Relaxed structures: Ga2SeS

In a sheet of Ga2SeS, a fraction x of the Se atoms was replaced by Te. Every composition used one cell of 12 atoms with 3 of these sites, and the atoms and the in-plane lattice relaxed.

A sheet of Ga2SeS, relaxed in PBE (GPAW):
12
Lattice="5.598 3.232 0 -5.598 3.232 0 0 0 17.6946" pbc="T T F"
Se 0 0 6.472
Se -1.866 3.232 6.472
Se 1.866 3.232 6.472
Ga -3.732 2.155 7.692
Ga 0 2.155 7.692
Ga 3.732 2.155 7.692
Ga -3.732 2.155 10.169
Ga 0 2.155 10.169
Ga 3.732 2.155 10.169
S 0 0 11.222
S -1.866 3.232 11.222
S 1.866 3.232 11.222

A sheet of Ga6TeSe2S3, relaxed in PBE (GPAW):
12
Lattice="5.6753 3.2767 0 -5.6753 3.2767 0 0 0 17.7775" pbc="T T F"
Te 0 0 6.328
Se -1.892 3.277 6.557
Se 1.892 3.277 6.557
Ga -3.743 2.161 7.757
Ga 0 2.231 7.757
Ga 3.743 2.161 7.757
Ga -3.778 2.181 10.233
Ga 0 2.19 10.233
Ga 3.778 2.181 10.233
S 0 0 11.247
S -1.892 3.277 11.266
S 1.892 3.277 11.266

A sheet of Ga6TeSe2S3, relaxed in PBEsol (VASP):
12
Lattice="5.5548 3.2071 0 -5.5548 3.2071 0 0 0 17.7775" pbc="T T F"
Te 0 0 6.354
Se -1.852 3.207 6.583
Se 1.852 3.207 6.583
Ga -3.659 2.112 7.78
Ga 3.659 2.112 7.78
Ga 0 2.19 7.78
Ga -3.698 2.135 10.21
Ga 0 2.144 10.21
Ga 3.698 2.135 10.21
S 0 0 11.22
S -1.852 3.207 11.24
S 1.852 3.207 11.24

A sheet of Ga6TeSe2S3, relaxed in LDA (CP2K):
12
Lattice="5.519 3.1864 0 -5.519 3.1864 0 0 0 17.7775" pbc="T T F"
Te 0 0 6.374
Se -1.84 3.186 6.603
Se 1.84 3.186 6.603
Ga -3.635 2.099 7.791
Ga 3.635 2.099 7.791
Ga 0 2.175 7.791
Ga -3.675 2.122 10.198
Ga 0 2.13 10.198
Ga 3.675 2.122 10.198
S 0 0 11.203
S -1.84 3.186 11.22
S 1.84 3.186 11.22

A sheet of Ga6Te2SeS3, relaxed in PBE (GPAW):
12
Lattice="5.7589 3.3249 0 -5.7589 3.3249 0 0 0 17.825" pbc="T T F"
Te -1.92 3.325 6.403
Te 1.92 3.325 6.403
Se 0 0 6.613
Ga -3.889 2.245 7.801
Ga 0 2.159 7.801
Ga 3.889 2.245 7.801
Ga -3.847 2.221 10.277
Ga 0 2.208 10.277
Ga 3.847 2.221 10.277
S 0 0 11.294
S -1.92 3.325 11.267
S 1.92 3.325 11.267

A sheet of Ga6Te2SeS3, relaxed in r2SCAN (GPAW):
12
Lattice="5.6911 3.2857 0 -5.6911 3.2857 0 0 0 17.825" pbc="T T F"
Te -1.897 3.286 6.443
Te 1.897 3.286 6.443
Se 0 0 6.651
Ga 0 2.132 7.818
Ga -3.845 2.22 7.818
Ga 3.845 2.22 7.818
Ga -3.802 2.195 10.255
Ga 0 2.181 10.255
Ga 3.802 2.195 10.255
S -1.897 3.286 11.232
S 1.897 3.286 11.232
S 0 0 11.261

A sheet of Ga2TeS, relaxed in PBE (GPAW):
12
Lattice="5.8469 3.3757 0 -5.8469 3.3757 0 0 0 17.8725" pbc="T T F"
Te 0 0 6.467
Te -1.949 3.376 6.467
Te 1.949 3.376 6.467
Ga -3.898 2.25 7.845
Ga 0 2.25 7.845
Ga 3.898 2.25 7.845
Ga -3.898 2.25 10.321
Ga 0 2.25 10.321
Ga 3.898 2.25 10.321
S 0 0 11.29
S -1.949 3.376 11.29
S 1.949 3.376 11.29
